Orthorhombic Zr2TiCu2In3 from first principles

Zr2TiCu2In3 was modelled from Zr2TiIr2In3 (Amm2) by replacing Ir by Cu.

Structure relaxed by r2SCAN in our DFT code. Relaxed separately: the hybrid HSE06 (our DFT code) and PBEsol (our DFT code).

Computing times, on virtual CPUs of a shared AMD EPYC server
Method | k-points | One run
r2SCAN (our DFT code) | 11×5×5 | 2 min on 2 CPUs
r2SCAN (GPAW) | 11×5×5 | not given
PBEsol (our DFT code) | 11×5×5 | 1.7 min on 1 CPU
r2SCAN (our DFT code, second run) | 11×5×5 | 2.5 min on 1 CPU
HSE06 (our DFT code) | 9×4×4 | 3.6 min on 6 CPUs
HSE03 (our DFT code) | 9×4×4 | 2.5 min on 6 CPUs
PBEsol+DMFT (w2dynamics) | 10×6×6 | not given
One run is the wall time to compute the 8-atom cell from scratch, at fixed geometry with those k-points, plus any analysis of its bands, orbitals and charges, which differs between methods. DMFT's k-points and times are for primitive cells, which can have fewer atoms, and one run covers its bands and all the iterations of its loop.

A machine-learned potential finds that this structure, once disturbed, distorts and gains at least 5 meV per atom. r2SCAN tends to overstate a metal's moments. HSE06 tends to make a metal's bands too wide and its moments too large, so a GGA is often nearer to measurement. The density of states is a broadened average over interpolated bands, and can be 20% or more from the value at the Fermi level itself. The spins were started parallel, and another order may lie lower.

Formation energy (eV/atom): r2SCAN gives −0.283, HSE06 gives −0.260, PBEsol gives −0.252
Spin moment per atom (μB): r2SCAN gives 0.08, HSE06 gives 0.09, PBEsol gives 0.04
Volume per atom (Å³): r2SCAN gives 18.85, HSE06 gives 18.94, PBEsol gives 18.34
Density of states at E_F (states/eV per atom): r2SCAN gives 0.53, HSE06 gives 0.32, PBEsol gives 0.77

It has no band gap in r2SCAN, and the states at the Fermi level are mainly Zr d and Ti d. It has none in HSE06 or HSE03 either. Dynamical mean-field theory (PBEsol+DMFT in w2dynamics; U = 3.7 eV and J = 0.57 eV on Ti d) describes the paramagnet at 600 K. Such results depend on U and J. The paramagnet is a Fermi liquid. It has a mass enhancement of 1.2 and no large unscreened d moment.

At 0 K, the machine-learned potential PET-OMat-S finds it unstable, with imaginary vibration in a supercell of 32 atoms (down to 90i cm⁻¹).

The crystal is orthorhombic (Amm2). Its primitive cell in fractional coordinates:
a, b, c = 3.24, 7.357, 7.357 Å; α, β, γ = 120.71°, 90°, 90°
Ti 0 0.6202 0.6202
Zr 0 0.2119 0.7968
Zr 0 0.7968 0.2119
In 0.5 0.9652 0.9652
In 0.5 0.4477 0.2151
In 0.5 0.2151 0.4477
Cu 0.5 0.8653 0.5466
Cu 0.5 0.5466 0.8653